Relaxed structures: Mg3PdGa

In Mg3PdGa, a fraction x of the Ga atoms was replaced by Al. Every composition used one cell of 10 atoms with 2 of these sites, and the atoms and the lattice relaxed.

Mg3PdGa (Pmmn), unstable to distortion according to a learned potential, relaxed in PBEsol (our DFT code):
{"group": "Pmmn", "origin": 2, "cell": {"a": 4.461, "b": 7.906, "c": 5.3}, "sites": [["Ga", "2b", 0.25, 0.75, 0.0329], ["Mg", "2a", 0.25, 0.25, 0.2427], ["Mg", "4e", 0.25, 0.0564, 0.7284], ["Pd", "2b", 0.25, 0.75, 0.5013]]}

Mg3PdGa (Pmmn), unstable to distortion according to a learned potential, relaxed in BEEF-vdW (VASP) (doubtful: it relaxed to a cell whose proportions differ from the given one's by over 8%):
{"group": "Pmmn", "origin": 2, "cell": {"a": 4.437, "b": 7.629, "c": 5.749}, "sites": [["Ga", "2b", 0.25, 0.75, 0.0404], ["Mg", "2a", 0.25, 0.25, 0.2454], ["Mg", "4e", 0.25, 0.055, 0.7311], ["Pd", "2b", 0.25, 0.75, 0.4837]]}

Mg6Pd2AlGa (Pmm2), unstable to distortion according to a learned potential, relaxed in PBEsol (our DFT code):
{"group": "Pmm2", "cell": {"a": 4.51, "b": 7.925, "c": 5.294}, "sites": [["Al", "1c", 0.5, 0, 0.0417], ["Ga", "1b", 0, 0.5, 0.965], ["Mg", "1a", 0, 0, 0.7557], ["Mg", "1d", 0.5, 0.5, 0.2384], ["Mg", "2g", 0, 0.1938, 0.2753], ["Mg", "2h", 0.5, 0.3079, 0.7224], ["Pd", "1b", 0, 0.5, 0.4952], ["Pd", "1c", 0.5, 0, 0.5085]]}

Mg6Pd2AlGa (Pmm2), unstable to distortion according to a learned potential, relaxed in BEEF-vdW (VASP) (doubtful: it relaxed to a cell whose proportions differ from the given one's by over 8%):
{"group": "Pmm2", "cell": {"a": 4.482, "b": 7.642, "c": 5.704}, "sites": [["Al", "1c", 0.5, 0, 0.0447], ["Ga", "1b", 0, 0.5, 0.9605], ["Mg", "1a", 0, 0, 0.7528], ["Mg", "1d", 0.5, 0.5, 0.2441], ["Mg", "2g", 0, 0.1947, 0.2696], ["Mg", "2h", 0.5, 0.3062, 0.7293], ["Pd", "1b", 0, 0.5, 0.5142], ["Pd", "1c", 0.5, 0, 0.4859]]}

Mg3PdAl (Pmmn), unstable to distortion according to a learned potential, relaxed in PBEsol (our DFT code):
{"group": "Pmmn", "origin": 2, "cell": {"a": 4.554, "b": 7.94, "c": 5.293}, "sites": [["Al", "2b", 0.25, 0.75, 0.0438], ["Mg", "2a", 0.25, 0.25, 0.2401], ["Mg", "4e", 0.25, 0.0577, 0.7193], ["Pd", "2b", 0.25, 0.75, 0.5118]]}

Mg3PdAl (Pmmn), unstable to distortion according to a learned potential, relaxed in BEEF-vdW (VASP) (doubtful: it relaxed to a cell whose proportions differ from the given one's by over 8%):
{"group": "Pmmn", "origin": 2, "cell": {"a": 4.522, "b": 7.663, "c": 5.655}, "sites": [["Al", "2b", 0.25, 0.75, 0.0441], ["Mg", "2a", 0.25, 0.25, 0.2452], ["Mg", "4e", 0.25, 0.0569, 0.7283], ["Pd", "2b", 0.25, 0.75, 0.4891]]}
